Ta2RuCu (Cmmm)

The starting structure is that of TaRu (P4/mmm), with 1/2 of the Ru replaced by Cu in one ordered arrangement.

r2SCAN: meta-GGA DFT (our DFT code), gave the structure
HSE06: hybrid DFT (our DFT code), relaxed for itself

Computing times, on virtual CPUs of a shared AMD EPYC server
Method | k-points | One run
r2SCAN (our DFT code) | 8×8×12 | 32 s on 1 CPU
r2SCAN (VASP) | 8×8×12 | not given
r2SCAN+D3(BJ) (our DFT code) | 8×8×12 | 18 s on 1 CPU
HSE06 (our DFT code) | 7×7×10 | 29 s on 4 CPUs
One run is the wall time to compute the 4-atom cell from scratch, at fixed geometry with those k-points, plus any analysis of its bands, orbitals and charges, which differs between methods.

The plasma energy is the unscreened one, from the bands' slopes on the Fermi surface, which was sampled on a fine grid of its own, and not on the k-mesh. It is not the plasmon's energy, which is shifted by transitions between bands. Among metals that have been measured, Drude fits to optical data mostly come within 10% of such values for simple and noble metals. They are up to about 40% lower for transition metals and their compounds, and lower still for strongly correlated ones. The mean over directions is a root mean square. Spin-orbit coupling can matter with Ta: in tests on metals with 5d elements, it lowered the plasma energy by 5% typically and 17% at most. The product ρλ of resistivity and mean free path follows from the Fermi surface alone, which was sampled on a fine grid of its own, and not on the k-mesh. It assumes one mean free path λ for all electrons, and gives neither ρ nor λ by itself. The smaller it is, the less resistivity a thin film's or wire's surfaces add. As a guide to real films it is rough: among metals that have been measured, fits to resistivity against thickness match it for some, and are larger for most, at times tenfold. The mean over directions is a harmonic one. Spin-orbit coupling can matter with Ta: in tests on W and Pt, it raised ρλ by 10 to 25%. HSE06 tends to make a metal's bands too wide and its moments too large, so a GGA is often nearer to measurement.

Property | r2SCAN | HSE06
Formation energy (eV/atom) | −0.106 | −0.139
Volume per atom (Å³) | 15.30 | 15.31
Drude plasma energy (mean over directions), in eV | 5.76 | n/a
Resistivity times mean free path, ρλ (mean over directions), in 10⁻¹⁶ Ω m² | 8.74 | n/a

It has no band gap in r2SCAN. It has none in HSE06 either.

At 0 K, HSE06 finds no imaginary vibration at the zone centre, though the machine-learned potential SevenNet-0 finds it unstable, with imaginary vibration in a supercell of 64 atoms (down to 53i cm⁻¹).

{"space_group": "Cmmm (No. 65)", "abc_angstrom": [5.572, 7.331, 2.997], "angles": [90, 90, 90], "sites": [["Cu", "2b", 0, 0.5, 0], ["Ru", "2a", 0, 0, 0], ["Ta", "4f", 0.25, 0.25, 0.5]]}